SmInTeSe (R3m)

This crystal was modelled from SmTlTe2 (R-3m) by replacing Tl by In, then making a 1 + 1 superlattice of Te and Se (0001) planes.

How was it computed?
The geometry is from PBEsol (VASP, 500 eV cutoff) under symmetry constraints. Values from the machine-learned potential PET-OMat-S follow a separate relaxation.

Computing times, on virtual CPUs of a shared AMD EPYC server
Method | k-points | One run
PBEsol (VASP) | 11×11×11 | 3.1 min on 16 CPUs
PET-OMat-S | n/a | under 1 s on 1 CPU
One run is the wall time to compute the 4-atom cell from scratch, at fixed geometry with those k-points, plus any analysis of its bands, orbitals and charges, which differs between methods.

PBEsol: Without U the 4f levels lie too near the Fermi level. The density of states is a broadened average over interpolated bands, and can be 20% or more from the value at the Fermi level itself. The spins were started parallel, and another order may lie lower. The k-mesh alone can make changes of about 3% in the density of states, so its trend here is hardly resolved.

Where are the atoms?
The crystal is trigonal (R3m). Its primitive cell in POSCAR format:
SmInTeSe
1.0
4.3152 0 0
-2.1576 3.7371 0
0 2.4914 7.4349
Se Te Sm In
1 1 1 1
Direct
0.7578 0.5156 0.7266
0.2468 0.4937 0.2595
0.4929 0.9858 0.5212
0.0025 0.0049 0.9926

What does the calculation predict?
Property | Method and value
Formation energy (eV/atom) | PBEsol gives −1.030, PET-OMat-S gives −1.150
Spin moment per atom (μB) | PBEsol gives 1.37
Volume per atom (Å³) | PBEsol gives 29.97, PET-OMat-S gives 32.83
Bulk modulus (GPa) | PET-OMat-S gives 29
Density of states within 0.4 eV of E_F (states/eV per atom) | PBEsol gives 2.24

It has no band gap in PBEsol, and the states at the Fermi level are mainly Sm f. OFR2 in the program VASP has no result, as it failed a test of convergence. r2SCAN-L in the program VASP has no result, as it failed a test of convergence.

What is known of its stability?
At 0 K, PET-OMat-S finds no imaginary vibration in a supercell of 16 atoms.